Relaxed structures: Sr4ScNbSe8

Hydrostatic pressure was applied to Sr4ScNbSe8. The atoms and the lattice relaxed at each pressure.

Sr4ScNbSe8 (C2/m), unstable to distortion according to a learned potential, relaxed in PBE (GPAW):
{"group": "C2/m", "cell": {"a": 16.492, "b": 5.104, "c": 10.217, "beta": 107.76}, "sites": [["Nb", "2c", 0, 0, 0.5], ["Sc", "2a", 0, 0, 0], ["Se", "2b", 0, 0.5, 0], ["Se", "2d", 0, 0.5, 0.5], ["Se", "4i", 0.0352, 0, 0.7634], ["Se", "4i", 0.1607, 0, 0.524], ["Se", "4i", 0.1732, 0, 0.1216], ["Sr", "4i", 0.1422, 0.5, 0.3193], ["Sr", "4i", 0.1433, 0.5, 0.863]]}

Sr4ScNbSe8 (C2/m), at 2 GPa, relaxed in PBE (GPAW):
{"group": "C2/m", "cell": {"a": 16.261, "b": 5.053, "c": 10.059, "beta": 108.11}, "sites": [["Nb", "2c", 0, 0, 0.5], ["Sc", "2a", 0, 0, 0], ["Se", "2b", 0, 0.5, 0], ["Se", "2d", 0, 0.5, 0.5], ["Se", "4i", 0.0329, 0, 0.7637], ["Se", "4i", 0.1631, 0, 0.5295], ["Se", "4i", 0.174, 0, 0.1241], ["Sr", "4i", 0.1407, 0.5, 0.3169], ["Sr", "4i", 0.1424, 0.5, 0.8564]]}

Sr4ScNbSe8 (C2/m), at 4 GPa, relaxed in PBE (GPAW):
{"group": "C2/m", "cell": {"a": 16.082, "b": 5.004, "c": 9.934, "beta": 108.44}, "sites": [["Nb", "2c", 0, 0, 0.5], ["Sc", "2a", 0, 0, 0], ["Se", "2b", 0, 0.5, 0], ["Se", "2d", 0, 0.5, 0.5], ["Se", "4i", 0.0315, 0, 0.764], ["Se", "4i", 0.1649, 0, 0.5337], ["Se", "4i", 0.1747, 0, 0.1262], ["Sr", "4i", 0.1392, 0.5, 0.3161], ["Sr", "4i", 0.1418, 0.5, 0.8532]]}

Sr4ScNbSe8 (C2/m), at 6 GPa, relaxed in PBE (GPAW):
{"group": "C2/m", "cell": {"a": 15.969, "b": 4.966, "c": 9.818, "beta": 109.14}, "sites": [["Nb", "2c", 0, 0, 0.5], ["Sc", "2a", 0, 0, 0], ["Se", "2b", 0, 0.5, 0], ["Se", "2d", 0, 0.5, 0.5], ["Se", "4i", 0.0319, 0, 0.7653], ["Se", "4i", 0.1661, 0, 0.5373], ["Se", "4i", 0.1755, 0, 0.1306], ["Sr", "4i", 0.138, 0.5, 0.3187], ["Sr", "4i", 0.1421, 0.5, 0.8542]]}
